Relaxed structures: Nb2Mo2SSe7

Biaxial strain was applied to Nb2Mo2SSe7 in the (0001) plane. Positive strain is tensile. The atoms and the rest of the lattice relaxed, so that the only stress is the imposed one.

Nb2Mo2SSe7 (P3m1), -1% biaxial strain in the (0001) plane, relaxed in PBE+D3(BJ) (VASP):
{"group": "P3m1", "cell": {"a": 3.302, "c": 25.155}, "sites": [["Mo", "1b", "1/3", "2/3", 0.1258], ["Mo", "1c", "2/3", "1/3", 0.8746], ["Nb", "1b", "1/3", "2/3", 0.6231], ["Nb", "1c", "2/3", "1/3", 0.3792], ["S", "1b", "1/3", "2/3", 0.4403], ["Se", "1b", "1/3", "2/3", 0.3097], ["Se", "1b", "1/3", "2/3", 0.8084], ["Se", "1b", "1/3", "2/3", 0.9409], ["Se", "1c", "2/3", "1/3", 0.0596], ["Se", "1c", "2/3", "1/3", 0.1921], ["Se", "1c", "2/3", "1/3", 0.5544], ["Se", "1c", "2/3", "1/3", 0.6918]]}

Nb2Mo2SSe7 (P3m1), -0.5% biaxial strain in the (0001) plane, relaxed in PBE+D3(BJ) (VASP):
{"group": "P3m1", "cell": {"a": 3.319, "c": 25.1}, "sites": [["Mo", "1b", "1/3", "2/3", 0.1258], ["Mo", "1c", "2/3", "1/3", 0.8747], ["Nb", "1b", "1/3", "2/3", 0.623], ["Nb", "1c", "2/3", "1/3", 0.3793], ["S", "1b", "1/3", "2/3", 0.4402], ["Se", "1b", "1/3", "2/3", 0.3098], ["Se", "1b", "1/3", "2/3", 0.8086], ["Se", "1b", "1/3", "2/3", 0.9408], ["Se", "1c", "2/3", "1/3", 0.0597], ["Se", "1c", "2/3", "1/3", 0.192], ["Se", "1c", "2/3", "1/3", 0.5545], ["Se", "1c", "2/3", "1/3", 0.6916]]}

Nb2Mo2SSe7 (P3m1), +0.5% biaxial strain in the (0001) plane, relaxed in PBE+D3(BJ) (VASP):
{"group": "P3m1", "cell": {"a": 3.352, "c": 25.005}, "sites": [["Mo", "1b", "1/3", "2/3", 0.1258], ["Mo", "1c", "2/3", "1/3", 0.8748], ["Nb", "1b", "1/3", "2/3", 0.6229], ["Nb", "1c", "2/3", "1/3", 0.3793], ["S", "1b", "1/3", "2/3", 0.4399], ["Se", "1b", "1/3", "2/3", 0.31], ["Se", "1b", "1/3", "2/3", 0.8089], ["Se", "1b", "1/3", "2/3", 0.9407], ["Se", "1c", "2/3", "1/3", 0.0599], ["Se", "1c", "2/3", "1/3", 0.1918], ["Se", "1c", "2/3", "1/3", 0.5546], ["Se", "1c", "2/3", "1/3", 0.6913]]}

Nb2Mo2SSe7 (P3m1), +1% biaxial strain in the (0001) plane, relaxed in PBE+D3(BJ) (VASP):
{"group": "P3m1", "cell": {"a": 3.369, "c": 24.953}, "sites": [["Mo", "1b", "1/3", "2/3", 0.1259], ["Mo", "1c", "2/3", "1/3", 0.8749], ["Nb", "1b", "1/3", "2/3", 0.6228], ["Nb", "1c", "2/3", "1/3", 0.3793], ["S", "1b", "1/3", "2/3", 0.4397], ["Se", "1b", "1/3", "2/3", 0.3101], ["Se", "1b", "1/3", "2/3", 0.809], ["Se", "1b", "1/3", "2/3", 0.9407], ["Se", "1c", "2/3", "1/3", 0.0601], ["Se", "1c", "2/3", "1/3", 0.1917], ["Se", "1c", "2/3", "1/3", 0.5547], ["Se", "1c", "2/3", "1/3", 0.6911]]}

Nb2Mo2SSe7 (P3m1), +1% biaxial strain in the (0001) plane, other dimensions held, relaxed in PBE+D3(BJ) (VASP):
{"group": "P3m1", "cell": {"a": 3.369, "c": 25.058}, "sites": [["Mo", "1b", "1/3", "2/3", 0.1258], ["Mo", "1c", "2/3", "1/3", 0.8748], ["Nb", "1b", "1/3", "2/3", 0.6228], ["Nb", "1c", "2/3", "1/3", 0.3794], ["S", "1b", "1/3", "2/3", 0.4396], ["Se", "1b", "1/3", "2/3", 0.3104], ["Se", "1b", "1/3", "2/3", 0.8092], ["Se", "1b", "1/3", "2/3", 0.9404], ["Se", "1c", "2/3", "1/3", 0.0603], ["Se", "1c", "2/3", "1/3", 0.1914], ["Se", "1c", "2/3", "1/3", 0.5549], ["Se", "1c", "2/3", "1/3", 0.6909]]}
